Relaxed structures: Te2P2O9

A uniaxial stress strained Te2P2O9 along [100]. Positive strain is tensile. The atoms and the rest of the lattice relaxed, so that the only stress is the imposed one.

Te2P2O9 (Cc), relaxed in PBEsol (GPAW):
{"group": "Cc", "cell": {"a": 5.378, "b": 13.662, "c": 9.619, "beta": 103.38}, "sites": [["O", "4a", 0.0929, 0.0316, 0.583], ["O", "4a", 0.1267, 0.4452, 0.083], ["O", "4a", 0.2371, 0.1443, 0.2889], ["O", "4a", 0.2602, 0.3833, 0.7746], ["O", "4a", 0.381, 0.1088, 0.0269], ["O", "4a", 0.4109, 0.2963, 0.0913], ["O", "4a", 0.4116, 0.3076, 0.5659], ["O", "4a", 0.4404, 0.2135, 0.8022], ["O", "4a", 0.4756, 0.4064, 0.3084], ["P", "4a", 0.4013, 0.4038, 0.1418], ["P", "4a", 0.4615, 0.3147, 0.7314], ["Te", "4a", 0.1606, 0.2115, 0.934], ["Te", "4a", 0.4259, 0.0324, 0.1978]]}

Te2P2O9 (Cc), +0.5% uniaxial strain along [100], relaxed in PBEsol (GPAW):
{"group": "Cc", "cell": {"a": 5.405, "b": 13.632, "c": 9.613, "beta": 103.34}, "sites": [["O", "4a", 0.0935, 0.0317, 0.5835], ["O", "4a", 0.1286, 0.4455, 0.0833], ["O", "4a", 0.2354, 0.144, 0.2889], ["O", "4a", 0.2599, 0.3835, 0.774], ["O", "4a", 0.3804, 0.1087, 0.0264], ["O", "4a", 0.4108, 0.2961, 0.0915], ["O", "4a", 0.4126, 0.3076, 0.5656], ["O", "4a", 0.4397, 0.2135, 0.8021], ["O", "4a", 0.4755, 0.4063, 0.3088], ["P", "4a", 0.4017, 0.4038, 0.1422], ["P", "4a", 0.4612, 0.3149, 0.7312], ["Te", "4a", 0.1609, 0.2118, 0.9339], ["Te", "4a", 0.4257, 0.0324, 0.1976]]}

Te2P2O9 (Cc), +1% uniaxial strain along [100], relaxed in PBEsol (GPAW):
{"group": "Cc", "cell": {"a": 5.432, "b": 13.602, "c": 9.609, "beta": 103.3}, "sites": [["O", "4a", 0.0941, 0.0319, 0.584], ["O", "4a", 0.1305, 0.4458, 0.0836], ["O", "4a", 0.2335, 0.1435, 0.2888], ["O", "4a", 0.2594, 0.3835, 0.7733], ["O", "4a", 0.3796, 0.1085, 0.0259], ["O", "4a", 0.4106, 0.296, 0.0917], ["O", "4a", 0.4137, 0.3074, 0.5655], ["O", "4a", 0.4392, 0.2135, 0.8022], ["O", "4a", 0.4753, 0.4061, 0.3092], ["P", "4a", 0.4021, 0.4039, 0.1425], ["P", "4a", 0.4609, 0.315, 0.7311], ["Te", "4a", 0.1612, 0.2121, 0.9338], ["Te", "4a", 0.4255, 0.0324, 0.1973]]}

Te2P2O9 (Cc), +1.5% uniaxial strain along [100], relaxed in PBEsol (GPAW):
{"group": "Cc", "cell": {"a": 5.458, "b": 13.572, "c": 9.602, "beta": 103.26}, "sites": [["O", "4a", 0.0945, 0.0321, 0.5846], ["O", "4a", 0.1323, 0.4458, 0.084], ["O", "4a", 0.2319, 0.1431, 0.2888], ["O", "4a", 0.2592, 0.3837, 0.7727], ["O", "4a", 0.379, 0.1083, 0.0254], ["O", "4a", 0.4107, 0.2957, 0.092], ["O", "4a", 0.4147, 0.3074, 0.5651], ["O", "4a", 0.4385, 0.2135, 0.802], ["O", "4a", 0.4752, 0.4059, 0.3098], ["P", "4a", 0.4025, 0.4039, 0.143], ["P", "4a", 0.4606, 0.3153, 0.7308], ["Te", "4a", 0.1616, 0.2124, 0.9338], ["Te", "4a", 0.4252, 0.0324, 0.197]]}

Te2P2O9 (Cc), +1.5% uniaxial strain along [100], other dimensions held, relaxed in PBEsol (GPAW):
{"group": "Cc", "cell": {"a": 5.459, "b": 13.662, "c": 9.627, "beta": 103.57}, "sites": [["O", "4a", 0.0936, 0.0313, 0.5855], ["O", "4a", 0.1312, 0.4466, 0.0845], ["O", "4a", 0.2332, 0.1437, 0.2887], ["O", "4a", 0.2604, 0.3836, 0.7718], ["O", "4a", 0.3784, 0.1093, 0.026], ["O", "4a", 0.4094, 0.2972, 0.0906], ["O", "4a", 0.4153, 0.3063, 0.5654], ["O", "4a", 0.4384, 0.2143, 0.8028], ["O", "4a", 0.4756, 0.4053, 0.3095], ["P", "4a", 0.402, 0.4045, 0.1429], ["P", "4a", 0.4613, 0.315, 0.7309], ["Te", "4a", 0.161, 0.2127, 0.9336], ["Te", "4a", 0.4259, 0.0334, 0.1969]]}
